Relaxed structures: Cu3N

In Cu3N, a fraction x of the N atoms was replaced by As. Every composition used one cell of 8 atoms with 2 of these sites, and the atoms and the lattice relaxed.

Cu3N (Pm-3m), relaxed in SOGGA11 (VASP):
{"group": "Pm-3m", "cell": {"a": 3.842}, "sites": [["Cu", "3c", 0, 0.5, 0.5], ["N", "1b", 0.5, 0.5, 0.5]]}

Cu3N (Pm-3m), relaxed in AM05 (VASP):
{"group": "Pm-3m", "cell": {"a": 3.772}, "sites": [["Cu", "3c", 0, 0.5, 0.5], ["N", "1b", 0.5, 0.5, 0.5]]}

Cu3N (Pm-3m), relaxed in TPSSh (VASP):
{"group": "Pm-3m", "cell": {"a": 3.809}, "sites": [["Cu", "3c", 0, 0.5, 0.5], ["N", "1b", 0.5, 0.5, 0.5]]}

Cu3N (Pm-3m), relaxed in BLYP (SIESTA):
{"group": "Pm-3m", "cell": {"a": 3.88}, "sites": [["Cu", "3c", 0, 0.5, 0.5], ["N", "1b", 0.5, 0.5, 0.5]]}

Cu6AsN (Fm-3m), unstable to distortion according to a learned potential, relaxed in PBEsol (our DFT code):
{"group": "Fm-3m", "cell": {"a": 8.271}, "sites": [["As", "4b", 0, 0, 0.5], ["Cu", "24e", 0, 0, 0.2277], ["N", "4a", 0, 0, 0]]}

Cu6AsN (Fm-3m), unstable to distortion according to a learned potential, relaxed in r2SCAN (our DFT code):
{"group": "Fm-3m", "cell": {"a": 8.319}, "sites": [["As", "4b", 0, 0, 0.5], ["Cu", "24e", 0, 0, 0.2276], ["N", "4a", 0, 0, 0]]}

Cu6AsN (Fm-3m), unstable to distortion according to a learned potential, relaxed in SOGGA11 (VASP):
{"group": "Fm-3m", "cell": {"a": 8.482}, "sites": [["As", "4b", 0, 0, 0.5], ["Cu", "24e", 0, 0, 0.2272], ["N", "4a", 0, 0, 0]]}

Cu6AsN (Fm-3m), unstable to distortion according to a learned potential, relaxed in AM05 (VASP):
{"group": "Fm-3m", "cell": {"a": 8.296}, "sites": [["As", "4b", 0, 0, 0.5], ["Cu", "24e", 0, 0, 0.2276], ["N", "4a", 0, 0, 0]]}

Cu6AsN (Fm-3m), unstable to distortion according to a learned potential, relaxed in TPSSh (VASP):
{"group": "Fm-3m", "cell": {"a": 8.365}, "sites": [["As", "4b", 0, 0, 0.5], ["Cu", "24e", 0, 0, 0.2284], ["N", "4a", 0, 0, 0]]}

Cu6AsN (Fm-3m), unstable to distortion according to a learned potential, relaxed in BLYP (SIESTA):
{"group": "Fm-3m", "cell": {"a": 8.548}, "sites": [["As", "4b", 0, 0, 0.5], ["Cu", "24e", 0, 0, 0.2265], ["N", "4a", 0, 0, 0]]}

Cu3As (Pm-3m), relaxed in SOGGA11 (VASP):
{"group": "Pm-3m", "cell": {"a": 4.656}, "sites": [["As", "1b", 0.5, 0.5, 0.5], ["Cu", "3c", 0, 0.5, 0.5]]}

Cu3As (Pm-3m), relaxed in AM05 (VASP):
{"group": "Pm-3m", "cell": {"a": 4.522}, "sites": [["As", "1b", 0.5, 0.5, 0.5], ["Cu", "3c", 0, 0.5, 0.5]]}

Cu3As (Pm-3m), relaxed in TPSSh (VASP):
{"group": "Pm-3m", "cell": {"a": 4.561}, "sites": [["As", "1b", 0.5, 0.5, 0.5], ["Cu", "3c", 0, 0.5, 0.5]]}

Cu3As (Pm-3m), relaxed in BLYP (SIESTA):
{"group": "Pm-3m", "cell": {"a": 4.65}, "sites": [["As", "1b", 0.5, 0.5, 0.5], ["Cu", "3c", 0, 0.5, 0.5]]}
